Relaxed structures: OsSi2

Films of OsSi2 were cut with (001) or (110) faces. Each has the bulk's composition, and bare surfaces. The in-plane lattice was held at the bulk's, and all atoms relaxed.

OsSi2 (Cmce), relaxed in r2SCAN+rVV10:
{"group": "Cmce", "cell": {"a": 10.145, "b": 8.098, "c": 8.208}, "sites": [["Os", "8d", 0.2151, 0, 0], ["Os", "8f", 0, 0.1886, 0.1824], ["Si", "16g", 0.127, 0.0522, 0.7244], ["Si", "16g", 0.1281, 0.2224, 0.4419]]}

The (001) surface of OsSi2 (Cmce), 10.3 Å film, relaxed in r2SCAN:
30
Lattice="6.5036 -0.0153 0 -1.4353 6.3432 0 0 0 22.1751" pbc="T T F"
Si 2.566 0.865 6.635
Si 0.284 2.693 6.635
Os 4.79 1.427 7.091
Os 0.347 4.986 7.091
Si 4.631 3.831 7.399
Si 2.727 5.356 7.399
Os 0.964 1.204 8.471
Si 3.292 2.059 8.826
Si 1.29 3.662 8.826
Si 5.238 0.463 9.224
Si -0.692 5.213 9.224
Os 3.504 4.374 9.608
Si 2.144 0.597 10.605
Si 0.114 2.222 10.605
Os 4.25 1.79 11.088
Os 0.819 4.538 11.088
Si 4.954 4.106 11.57
Si 2.925 5.731 11.57
Os 1.565 1.954 12.567
Si 5.76 1.115 12.951
Si -0.17 5.865 12.951
Si 3.778 2.666 13.349
Si 1.776 4.269 13.349
Os 4.104 5.124 13.704
Si 2.342 0.972 14.777
Si 0.437 2.497 14.777
Os 4.722 1.342 15.084
Os 0.278 4.901 15.084
Si 4.784 3.635 15.54
Si 2.502 5.463 15.54

The (001) surface of OsSi2 (Cmce), 10.3 Å film, relaxed in PBEsol:
30
Lattice="6.4845 0 0 -1.4163 6.328 0 0 0 22.1751" pbc="T T F"
Si 2.552 0.881 6.612
Si 0.302 2.683 6.612
Os 4.787 1.436 7.097
Os 0.356 4.985 7.097
Si 4.638 3.831 7.41
Si 2.726 5.362 7.41
Os 0.956 1.194 8.467
Si 3.281 2.059 8.822
Si 1.293 3.652 8.822
Si 5.219 0.47 9.234
Si -0.681 5.196 9.234
Os 3.499 4.368 9.619
Si 2.141 0.596 10.595
Si 0.114 2.22 10.595
Os 4.234 1.802 11.088
Os 0.834 4.525 11.088
Si 4.954 4.108 11.581
Si 2.927 5.732 11.581
Os 1.569 1.959 12.556
Si 5.75 1.132 12.941
Si -0.151 5.858 12.941
Si 3.775 2.676 13.353
Si 1.787 4.269 13.353
Os 4.112 5.134 13.708
Si 2.343 0.966 14.765
Si 0.431 2.497 14.765
Os 4.713 1.343 15.078
Os 0.281 4.892 15.078
Si 4.766 3.645 15.563
Si 2.516 5.447 15.563

The (001) surface of OsSi2 (Cmce), 10.3 Å film, relaxed in r2SCAN+rVV10:
30
Lattice="6.4906 -0.0109 0 -1.4282 6.3315 0 0 0 22.1751" pbc="T T F"
Si 2.558 0.869 6.629
Si 0.29 2.686 6.629
Os 4.784 1.426 7.094
Os 0.346 4.98 7.094
Si 4.626 3.823 7.407
Si 2.721 5.35 7.407
Os 0.961 1.2 8.473
Si 3.285 2.055 8.826
Si 1.288 3.654 8.826
Si 5.226 0.465 9.228
Si -0.688 5.202 9.228
Os 3.497 4.367 9.612
Si 2.14 0.596 10.603
Si 0.114 2.218 10.603
Os 4.24 1.792 11.088
Os 0.823 4.529 11.088
Si 4.948 4.102 11.572
Si 2.923 5.725 11.572
Os 1.565 1.954 12.563
Si 5.75 1.119 12.947
Si -0.164 5.856 12.947
Si 3.775 2.666 13.349
Si 1.777 4.266 13.349
Os 4.102 5.121 13.702
Si 2.342 0.971 14.768
Si 0.436 2.497 14.768
Os 4.716 1.341 15.081
Os 0.278 4.895 15.081
Si 4.773 3.634 15.546
Si 2.504 5.451 15.546

The (110) surface of OsSi2 (Cmce), 9.5 Å film, relaxed in r2SCAN:
36
Lattice="8.2218 0 0 0 6.5036 0 0 0 21.5555" pbc="T T F"
Si 4.62 2.134 6.794
Si 5.933 5.319 6.75
Si 0.495 2.478 6.969
Si 2.26 5.807 7.162
Os 6.729 0.99 7.273
Os 8.187 4.857 7.475
Os 4.082 4.269 7.834
Os 2.582 1.628 7.999
Si 6.389 3.298 8.045
Si 4.499 0.126 8.246
Si 0.52 0.441 8.56
Si 1.823 3.84 8.708
Si 6.393 1.276 9.66
Si 7.77 4.692 9.82
Si 3.651 4.963 10.123
Si 1.872 1.799 10.311
Os 5.64 3.507 10.384
Os 4.139 0.825 10.577
Os 0.028 0.296 10.979
Os 1.529 4.117 11.171
Si 5.983 5.826 11.244
Si 7.762 2.662 11.432
Si 3.659 2.933 11.735
Si 2.282 6.349 11.895
Si 5.934 3.784 12.847
Si 4.631 0.68 12.996
Si 0.388 0.995 13.309
Si 2.278 4.326 13.51
Os 6.693 5.997 13.557
Os 8.193 3.356 13.721
Os 4.076 2.768 14.081
Os 2.618 0.131 14.283
Si 6.371 1.817 14.394
Si 4.606 5.147 14.587
Si 1.822 2.305 14.805
Si 0.509 5.491 14.761

The (110) surface of OsSi2 (Cmce), 9.5 Å film, relaxed in PBEsol:
36
Lattice="8.2075 0 0 0 6.4845 0 0 0 21.5555" pbc="T T F"
Si 5.921 5.285 6.732
Si 4.616 2.109 6.787
Si 0.499 2.459 6.966
Si 2.264 5.788 7.161
Os 6.724 0.968 7.276
Os 8.175 4.833 7.47
Os 4.077 4.235 7.843
Os 2.587 1.614 8.008
Si 6.383 3.273 8.046
Si 4.503 0.108 8.256
Si 0.524 0.426 8.571
Si 1.814 3.824 8.714
Si 6.385 1.265 9.659
Si 7.743 4.674 9.816
Si 3.632 4.951 10.124
Si 1.858 1.798 10.314
Os 5.617 3.492 10.378
Os 4.127 0.831 10.571
Os 0.023 0.287 10.984
Os 1.513 4.111 11.177
Si 5.962 5.805 11.241
Si 7.735 2.652 11.432
Si 3.64 2.928 11.739
Si 2.281 6.337 11.896
Si 5.918 3.778 12.841
Si 4.628 0.692 12.985
Si 0.4 1.01 13.3
Si 2.279 4.33 13.51
Os 6.69 5.989 13.548
Os 8.181 3.367 13.713
Os 4.071 2.769 14.085
Os 2.62 0.15 14.279
Si 6.368 1.814 14.395
Si 4.603 5.143 14.59
Si 1.817 2.318 14.824
Si 0.512 5.493 14.768

The (110) surface of OsSi2 (Cmce), 9.5 Å film, relaxed in r2SCAN+rVV10:
36
Lattice="8.2075 0 0 0 6.4906 0 0 0 21.5555" pbc="T T F"
Si 5.921 5.303 6.745
Si 4.613 2.125 6.791
Si 0.496 2.471 6.969
Si 2.258 5.796 7.164
Os 6.719 0.983 7.276
Os 8.173 4.845 7.476
Os 4.076 4.255 7.839
Os 2.58 1.622 8.003
Si 6.378 3.287 8.047
Si 4.495 0.121 8.25
Si 0.52 0.437 8.565
Si 1.819 3.832 8.713
Si 6.383 1.272 9.661
Si 7.753 4.681 9.82
Si 3.641 4.954 10.124
Si 1.866 1.796 10.313
Os 5.626 3.499 10.382
Os 4.131 0.826 10.574
Os 0.027 0.293 10.981
Os 1.522 4.111 11.174
Si 5.97 5.814 11.243
Si 7.744 2.655 11.431
Si 3.649 2.928 11.736
Si 2.279 6.338 11.894
Si 5.922 3.778 12.843
Si 4.624 0.682 12.99
Si 0.391 0.998 13.306
Si 2.275 4.322 13.509
Os 6.684 5.987 13.552
Os 8.18 3.355 13.716
Os 4.069 2.764 14.08
Os 2.616 0.136 14.28
Si 6.362 1.813 14.392
Si 4.6 5.138 14.587
Si 1.818 2.307 14.811
Si 0.509 5.485 14.765
